Magnetic moments of Tm2Hf2Mn4Si7 (I4/mmm)

The starting structure is that of Co4Hf4Ge7 (I4/mmm), with the Hf on one of its sites replaced by Tm, Co replaced by Mn, and Ge replaced by Si.

VASP relaxed the atoms and the lattice in PBE, with PBE PAW potentials (Si, Mn_pv, Tm_3, Hf_pv), a 520 eV cutoff, Gaussian smearing of 0.1 eV and 5×5×5 k-points along the computed cell's own vectors. The spins are collinear and spin–orbit coupling is left out, so no moment has an orbital part. An atom's moment is the part within a sphere round it, so the atoms' moments needn't add up to the cell's. In a test, such moments on V to Ni lay typically 0.2 to 0.4 μB from measured ordered moments. In a test, a search of spin orders like the one below ended with antiparallel spins for three in four known antiferromagnets, and with parallel ones for seven in eight ferromagnets.

Computing times, on virtual CPUs of a shared Intel Xeon server
Method | k-points | Work | Runs | Total CPU time
PBE (VASP) | 5×5×5 | 1 cell of 30 atoms, relaxed | 4 | 7.9 h
A total includes any relaxation, mostly from another method's geometry, and further runs for band edges, spin states, other properties or references, whose cells and meshes can differ.

The 4f electrons of Tm are frozen in the core, as in Tm³⁺, so no computed moment includes theirs. By Hund's rules the free ion has 7 μB, from spin and orbit together, and a crystal's field can lower that. The PBE formation energy is against the pure elements, each relaxed by the same method, and has no fitted corrections. In a test on known compounds, such values lay typically 0.05 eV per atom from measured enthalpies, and over 0.18 in one case of ten. It doesn't show whether the crystal is stable against other compounds.

Net spin moment of the 30-atom cell, without the 4f electrons of Tm: PBE gives 10.72 μB
Formation energy: PBE gives −0.625 eV/atom
Volume: PBE gives 15.16 Å³ per atom

In PBE the state given has parallel spins, and no gap or one of under 0.1 eV. Its spins started with sizes of 4 μB on Mn. The crystal was first relaxed from a start with parallel spins, and two other patterns of signs were then tried at that geometry. The first state is the one given. The nearest other had antiparallel spins that don't cancel, with a net moment of 4.72 μB for this cell, and lay within 1 meV per atom of Mn of it, above or below. So small a difference leaves the true order open. The relaxation kept the symmetry of the atoms and their starting spins. Any distortions of under 0.02 Å were then averaged out.

The crystal is tetragonal (I4/mmm). Its 30-atom cell in extended XYZ format, in Å:
30
Lattice="0 0 -5.1751 6.6278 -6.6278 -2.5876 -6.6278 -6.6278 2.5876" pbc="T T T"
Si -2.769 -2.769 -2.588
Si -3.859 -3.859 0
Si 2.769 -2.769 -2.588
Si 3.859 -3.859 -5.175
Si 0 -5.438 -2.588
Si 0 -7.818 -2.588
Si -1.19 -6.628 0
Si 1.19 -6.628 -5.175
Si 0 -9.272 0
Si 0 -3.984 0
Si 2.644 -6.628 -2.588
Si -2.644 -6.628 -2.588
Si 0 0 -3.814
Si 0 0 -1.361
Mn 1.949 -8.577 -3.881
Mn -1.949 -4.679 -3.881
Mn -1.949 -8.577 -1.294
Mn 1.949 -4.679 -1.294
Mn -1.949 -8.577 -3.881
Mn 1.949 -4.679 -3.881
Mn 1.949 -8.577 -1.294
Mn -1.949 -4.679 -1.294
Tm -4.784 -4.784 -2.588
Tm -1.844 -1.844 0
Tm 4.784 -4.784 -2.588
Tm 1.844 -1.844 -5.175
Hf 0 -2.662 -2.588
Hf 0 -10.594 -2.588
Hf -3.966 -6.628 0
Hf 3.966 -6.628 -5.175

Spin moments in μB, without the 4f electrons of Tm, in the same order of atoms:
PBE: −0.04 −0.04 −0.04 −0.04 −0.05 −0.05 −0.05 −0.05 −0.05 −0.05 −0.05 −0.05 0.00 0.00 1.50 1.50 1.50 1.50 1.50 1.50 1.50 1.50 −0.08 −0.08 −0.08 −0.08 −0.06 −0.06 −0.06 −0.06